Relaxed structures: TaMnIr2

In TaMnIr2, one Ta atom in 8 was replaced by Nb, Hf or Pb. All runs used one cell of 32 atoms, in which the atoms and the lattice relaxed.

Nb substituting for Ta in TaMnIr2 (P4/mmm), 1 in 8, spin-polarized, relaxed in PBEsol:
{"group": "I4/mmm", "cell": {"a": 7.741, "c": 15.067}, "sites": [["Ir", "16n", 0, 0.25, 0.3751], ["Ir", "16n", 0, 0.25, 0.1252], ["Mn", "8f", 0.25, 0.25, 0.25], ["Mn", "8h", 0.249, 0.249, 0], ["Nb", "2a", 0, 0, 0], ["Ta", "2b", 0, 0, 0.5], ["Ta", "4c", 0, 0.5, 0], ["Ta", "4d", 0, 0.5, 0.25], ["Ta", "4e", 0, 0, 0.25]]}

Hf substituting for Ta in TaMnIr2 (P4/mmm), 1 in 8, spin-polarized, relaxed in PBEsol:
{"group": "I4/mmm", "cell": {"a": 7.774, "c": 15.043}, "sites": [["Hf", "2a", 0, 0, 0], ["Ir", "16n", 0, 0.2494, 0.3745], ["Ir", "16n", 0, 0.2522, 0.1263], ["Mn", "8f", 0.25, 0.25, 0.25], ["Mn", "8h", 0.2456, 0.2456, 0.5], ["Ta", "2b", 0, 0, 0.5], ["Ta", "4c", 0, 0.5, 0], ["Ta", "4d", 0, 0.5, 0.25], ["Ta", "4e", 0, 0, 0.2491]]}

Pb substituting for Ta in TaMnIr2 (P4/mmm), 1 in 8, spin-polarized, relaxed in PBEsol:
{"group": "I4/mmm", "cell": {"a": 7.791, "c": 15.096}, "sites": [["Ir", "16n", 0, 0.2491, 0.3758], ["Ir", "16n", 0, 0.2545, 0.1294], ["Mn", "8f", 0.25, 0.25, 0.25], ["Mn", "8h", 0.2458, 0.2458, 0.5], ["Pb", "2a", 0, 0, 0], ["Ta", "2b", 0, 0, 0.5], ["Ta", "4c", 0, 0.5, 0], ["Ta", "4d", 0, 0.5, 0.25], ["Ta", "4e", 0, 0, 0.2513]]}
